Computed properties of MnMoF6 (P63/mmc)

This crystal was built from ZnMoF6 (R-3) by replacing Zn by Hg, then relaxing it anew from a structure of space group P-31c, then replacing Hg by Mn.

Structure relaxed by r2SCAN in the program VASP. Relaxed separately: PBEsol (VASP).

Computing times, on virtual CPUs of a shared AMD EPYC server
Method | k-points | One run
r2SCAN (VASP) | 7×7×3 | not given
r2SCAN (GPAW) | 7×7×3 | 3.5 min on 8 CPUs
PBEsol (VASP) | 7×7×3 | not given
TM (VASP) | 7×7×3 | not given
HSE06 (VASP) | 4×4×2 | not given
One run is the wall time to compute the 16-atom cell from scratch, at fixed geometry with those k-points, plus any analysis of its bands, orbitals and charges, which differs between methods.

A machine-learned potential finds that this structure, once disturbed, distorts and gains at least 418 meV per atom. r2SCAN often misses the gap of magnetic compounds like this one. The formation energy's elemental references include antiferromagnetic fcc Mn. The density of states is a broadened average over interpolated bands, and can be 20% or more from the value at the Fermi level itself. Bulk MnMoF6 was computed with parallel spins. At its relaxed geometry under PBEsol, the lower of two antiparallel starts ends within 15 meV per magnetic atom, so the true order is left open.

The crystal is hexagonal (P63/mmc). Its primitive cell in extended XYZ format, in Å:
16
Lattice="4.9746 0 0 -2.4873 4.3081 0 0 0 10.1811" pbc="T T T"
F 3.712 0.729 1.272
F -1.225 3.579 8.909
F 2.487 2.851 1.272
F 0 1.458 8.909
F 1.262 0.729 1.272
F 1.225 3.579 8.909
F 3.712 0.729 3.819
F -1.225 3.579 6.363
F 1.262 0.729 3.819
F 1.225 3.579 6.363
F 2.487 2.851 3.819
F 0 1.458 6.363
Mn 0 2.872 2.545
Mn 2.487 1.436 7.636
Mo 0 0 0
Mo 0 0 5.091

Property | r2SCAN | PBEsol
Formation energy (eV/atom) | −2.306 | −1.912
Spin moment per atom (μB) | 0.88 | 0.84
Volume per atom (Å³) | 13.64 | 13.94
Density of states within 0.4 eV of E_F (states/eV per atom) | 0.31 | 0.86

It has no band gap in r2SCAN, and the states at the Fermi level are mainly Mo d. PBEsol+DMFT in the program w2dynamics has no result, as its self-consistent loop didn't settle.

At 0 K, the machine-learned potential PET-OMat-S finds it unstable, with imaginary vibration at the zone centre (down to 237i cm⁻¹).